Relaxed structures: In4GaPSb4

One point defect at a time was put into In4GaPSb4: Sb vacancy (site 1 of 4); In-on-Sb antisite (site 1 of 4); Sb vacancy (site 4 of 4). The perfect cell has 30 atoms. Its lattice was held, and the atoms relaxed.

A neutral Sb vacancy (site 1 of 4) in In4GaPSb4 (Cm), 30-atom cell, relaxed in r2SCAN:
29
Lattice="7.4385 -6.7245 -0.011 7.4385 6.7245 -0.011 -5.424 0 9.5508" pbc="T T T"
In 7.577 2.242 0.072
In 7.397 -2.199 0.216
In -0.042 -0.042 0.227
P 8.015 -4.483 1.399
P 8.064 0.065 1.451
P 8.064 4.418 1.451
In 3.154 -2.23 1.929
In 10.592 -0.011 1.918
In 3.093 2.242 1.94
Sb 4.012 0.028 3.425
Sb 4.012 4.455 3.425
Sb 3.957 -4.483 3.46
In 6.847 -4.483 3.704
In 6.848 0.622 3.752
In 6.848 3.861 3.752
Sb 7.5 -2.004 5.091
Sb 0.062 -0.237 5.102
Ga 2.635 0.019 5.703
Ga 2.635 4.464 5.703
Ga 3.13 -4.483 5.968
Sb 3.385 2.242 7.034
In 6.327 2.242 7.077
Sb 3.308 -2.157 7.202
Sb 3.308 6.64 7.202
In 6.159 -2.214 7.579
In -1.279 -0.027 7.59
Sb -0.766 -2.366 9.062
Sb 6.673 0.124 9.051
Sb -0.675 2.242 9.14

A neutral Sb vacancy (site 1 of 4) in In4GaPSb4 (Cm), 30-atom cell, relaxed in PBEsol:
29
Lattice="7.4003 -6.6916 -0.0118 7.4003 6.6916 -0.0118 -5.3972 0 9.5002" pbc="T T T"
In 7.608 2.231 0.006
In 7.37 -2.165 0.21
In -0.031 -0.066 0.222
P 7.934 -4.461 1.403
P 8.039 0.077 1.433
P 8.039 4.384 1.433
In 3.155 -2.312 1.92
In 10.556 0.081 1.908
In 3.061 2.231 1.932
Sb 3.985 -0.003 3.382
Sb 3.985 4.464 3.382
Sb 3.802 -4.461 3.628
In 6.725 -4.461 3.699
In 6.811 0.533 3.702
In 6.811 3.928 3.702
Sb 7.49 -2.027 5.073
Sb 0.089 -0.203 5.084
Ga 2.677 0.045 5.706
Ga 2.677 4.416 5.706
Ga 2.445 -4.461 6.015
In 6.726 2.231 6.945
Sb 3.623 2.231 6.979
Sb 3.264 -2.159 7.156
Sb 3.264 6.62 7.156
In 6.101 -2.226 7.524
In -1.3 -0.004 7.536
Sb -0.755 -2.358 8.99
Sb 6.645 0.128 8.978
Sb -0.64 2.231 9.098

A neutral In-on-Sb antisite (site 1 of 4) in In4GaPSb4 (Cm), 30-atom cell, relaxed in r2SCAN:
30
Lattice="7.4385 -6.7245 -0.011 7.4385 6.7245 -0.011 -5.424 0 9.5508" pbc="T T T"
In 7.502 -2.253 0.102
In 0.064 0.011 0.113
In 7.482 2.242 0.115
P 8.076 -0.001 1.343
P 8.076 4.484 1.343
P 8.085 -4.483 1.371
In 3.131 -2.257 1.964
In 10.57 0.016 1.953
In 3.143 2.242 1.958
Sb 3.984 -0.004 3.431
Sb 3.984 4.487 3.431
Sb 4.01 -4.483 3.451
In 6.852 -4.483 3.625
In 6.827 0.097 3.589
In 6.827 4.386 3.589
Sb 7.574 -2.186 5.146
Sb 0.135 -0.056 5.157
In 7.625 2.242 5.236
Ga 2.727 -4.483 5.781
Ga 2.722 -0.002 5.768
Ga 2.722 4.485 5.768
Sb 3.365 -2.237 7.112
Sb 10.804 -0.004 7.101
Sb 3.307 2.242 7.12
In 6.107 2.242 7.536
In 6.148 -2.21 7.584
In -1.291 -0.032 7.595
Sb -0.719 2.242 9.142
Sb -0.708 -2.273 9.178
Sb 6.73 0.032 9.167

A neutral In-on-Sb antisite (site 1 of 4) in In4GaPSb4 (Cm), 30-atom cell, relaxed in PBEsol:
30
Lattice="7.4003 -6.6916 -0.0118 7.4003 6.6916 -0.0118 -5.3972 0 9.5002" pbc="T T T"
In 7.462 -2.241 0.104
In 0.062 0.01 0.116
In 7.44 2.231 0.118
P 8.029 -0.002 1.333
P 8.029 4.463 1.333
P 8.043 -4.461 1.358
In 10.506 0.013 1.941
In 3.106 -2.244 1.953
In 3.124 2.231 1.956
Sb 3.991 -4.461 3.425
Sb 3.974 -0.008 3.411
Sb 3.974 4.469 3.411
In 6.818 -4.461 3.601
In 6.802 0.097 3.579
In 6.802 4.364 3.579
Sb 7.533 -2.18 5.113
Sb 0.133 -0.05 5.125
In 7.583 2.231 5.198
Ga 2.718 -4.461 5.748
Ga 2.711 -0.001 5.737
Ga 2.711 4.462 5.737
Sb 3.343 -2.227 7.075
Sb 10.743 -0.003 7.063
Sb 3.291 2.231 7.085
In 6.118 -2.2 7.54
In 6.077 2.231 7.49
In -1.282 -0.03 7.552
Sb -0.709 -2.265 9.128
Sb 6.691 0.034 9.117
Sb -0.723 2.231 9.097

A neutral Sb vacancy (site 4 of 4) in In4GaPSb4 (Cm), 30-atom cell, relaxed in r2SCAN:
29
Lattice="7.4385 -6.7245 -0.011 7.4385 6.7245 -0.011 -5.424 0 9.5508" pbc="T T T"
In 7.391 2.339 0.044
In 7.391 6.627 0.044
In 7.315 -2.242 0.605
P 8.111 -4.569 1.364
P 8.111 0.086 1.364
P 8.082 4.483 1.422
In 10.666 -0.008 1.833
In 3.227 2.249 1.844
In 3.187 -2.242 2.011
Sb 4.102 -4.531 3.417
Sb 4.102 0.048 3.417
Sb 3.952 4.483 3.442
In 6.968 -4.526 3.688
In 6.968 0.043 3.688
In 6.844 4.483 3.706
Sb 7.8 2.303 5.246
Sb 7.426 -2.242 5.269
Sb 0.362 -0.061 5.257
Ga 2.632 4.483 5.769
Ga 3.028 -4.427 5.863
Ga 3.028 -0.056 5.863
In 4.994 -2.242 7.042
Sb 3.41 2.289 7.129
Sb 3.41 6.677 7.129
In -1.225 0.071 7.611
In 6.213 2.17 7.6
Sb 6.59 -0.281 8.914
Sb -0.849 2.523 8.925
Sb -0.703 -2.242 9.144

A neutral Sb vacancy (site 4 of 4) in In4GaPSb4 (Cm), 30-atom cell, relaxed in PBEsol:
29
Lattice="7.4003 -6.6916 -0.0118 7.4003 6.6916 -0.0118 -5.3972 0 9.5002" pbc="T T T"
In 7.358 2.329 0.049
In 7.358 6.593 0.049
In 7.273 -2.231 0.601
P 8.075 -4.551 1.356
P 8.075 0.09 1.356
P 8.039 4.461 1.423
In 10.622 -0.011 1.799
In 3.222 2.242 1.811
In 3.173 -2.231 2.01
Sb 4.091 -4.517 3.398
Sb 4.091 0.056 3.398
Sb 3.918 4.461 3.427
In 6.944 -4.491 3.672
In 6.944 0.03 3.672
In 6.795 4.461 3.69
Sb 0.368 -0.06 5.229
Sb 7.768 2.291 5.217
Sb 7.363 -2.231 5.288
Ga 3.019 -4.39 5.839
Ga 3.019 -0.072 5.839
Ga 2.611 4.461 5.754
In 4.861 -2.231 6.958
Sb 3.402 2.27 7.095
Sb 3.402 6.652 7.095
In -1.205 0.097 7.579
In 6.195 2.134 7.567
Sb 6.56 -0.344 8.835
Sb -0.841 2.574 8.847
Sb -0.714 -2.231 9.092
